Relaxed structures: CoNi

One point defect at a time was put into CoNi: Co vacancy; Co-on-Ni antisite; O interstitial. The perfect cell has 32 atoms. Its lattice was held, and the atoms relaxed.

A neutral Co vacancy in CoNi (P4/mmm), 32-atom cell, spin-polarized, relaxed in PBEsol (VASP):
{"group": "I4/mmm", "cell": {"a": 9.689, "c": 7.073}, "sites": [["Co", "2b", 0, 0, 0.5], ["Co", "4c", 0, 0.5, 0], ["Co", "8h", 0.2496, 0.2496, 0], ["Co", "8i", 0, 0.2464, 0], ["Co", "8j", 0, 0.2496, 0.5], ["Ni", "16k", 0.1252, 0.3748, 0.25], ["Ni", "16m", 0.1245, 0.1245, 0.2493]]}

A neutral Co-on-Ni antisite in CoNi (P4/mmm), 32-atom cell, spin-polarized, relaxed in PBEsol (VASP):
{"group": "I4/mmm", "cell": {"a": 9.689, "c": 7.073}, "sites": [["Co", "2a", 0, 0, 0], ["Co", "16k", 0.1249, 0.3751, 0.25], ["Co", "16m", 0.1247, 0.1247, 0.2489], ["Ni", "2b", 0, 0, 0.5], ["Ni", "4c", 0, 0.5, 0], ["Ni", "8h", 0.25, 0.25, 0], ["Ni", "8i", 0, 0.2507, 0], ["Ni", "8j", 0, 0.25, 0.5]]}

A neutral O interstitial in CoNi (P4/mmm), 32-atom cell, spin-polarized, relaxed in PBEsol (VASP):
{"group": "I4/mmm", "cell": {"a": 9.689, "c": 7.073}, "sites": [["Co", "8h", 0.127, 0.127, 0], ["Co", "8h", 0.1356, 0.1356, 0.5], ["Co", "16l", 0.124, 0.3757, 0.5], ["Ni", "4d", 0, 0.5, 0.25], ["Ni", "4e", 0, 0, 0.2303], ["Ni", "8f", 0.25, 0.25, 0.25], ["Ni", "16n", 0, 0.2531, 0.2466], ["O", "2b", 0, 0, 0.5]]}
